Relaxed structures: Mg2GeSiO6

Biaxial strain was applied to Mg2GeSiO6 in the (0001) plane. Positive strain is tensile. The atoms and the rest of the lattice relaxed, so that the only stress is the imposed one.

Mg2GeSiO6 (R3), -1.2% biaxial strain in the (0001) plane, relaxed in PBEsol (VASP):
{"group": "R3", "cell": {"a": 4.802, "c": 13.722}, "sites": [["Ge", "3a", 0, 0, 0.8453], ["Mg", "3a", 0, 0, 0.3599], ["Mg", "3a", 0, 0, 0.6431], ["O", "9b", 0.0006, 0.6253, 0.4235], ["O", "9b", 0.0465, 0.3629, 0.9082], ["Si", "3a", 0, 0, 0.1566]]}

Mg2GeSiO6 (R3), -2.4% biaxial strain in the (0001) plane, relaxed in PBEsol (VASP):
{"group": "R3", "cell": {"a": 4.743, "c": 13.811}, "sites": [["Ge", "3a", 0, 0, 0.8449], ["Mg", "3a", 0, 0, 0.3587], ["Mg", "3a", 0, 0, 0.6443], ["O", "9b", 0.0005, 0.6266, 0.4236], ["O", "9b", 0.0448, 0.3625, 0.9081], ["Si", "3a", 0, 0, 0.1569]]}

Mg2GeSiO6 (R3), -3.6% biaxial strain in the (0001) plane, relaxed in PBEsol (VASP):
{"group": "R3", "cell": {"a": 4.685, "c": 13.904}, "sites": [["Ge", "3a", 0, 0, 0.8445], ["Mg", "3a", 0, 0, 0.3574], ["Mg", "3a", 0, 0, 0.6456], ["O", "9b", 0.0003, 0.628, 0.4238], ["O", "9b", 0.0428, 0.3621, 0.9079], ["Si", "3a", 0, 0, 0.1572]]}

Mg2GeSiO6 (R3), -3.6% biaxial strain in the (0001) plane, other dimensions held, relaxed in PBEsol (VASP):
{"group": "R3", "cell": {"a": 4.685, "c": 13.636}, "sites": [["Ge", "3a", 0, 0, 0.8454], ["Mg", "3a", 0, 0, 0.3579], ["Mg", "3a", 0, 0, 0.6456], ["O", "9b", 0.0005, 0.6277, 0.423], ["O", "9b", 0.0429, 0.3626, 0.9086], ["Si", "3a", 0, 0, 0.1566]]}
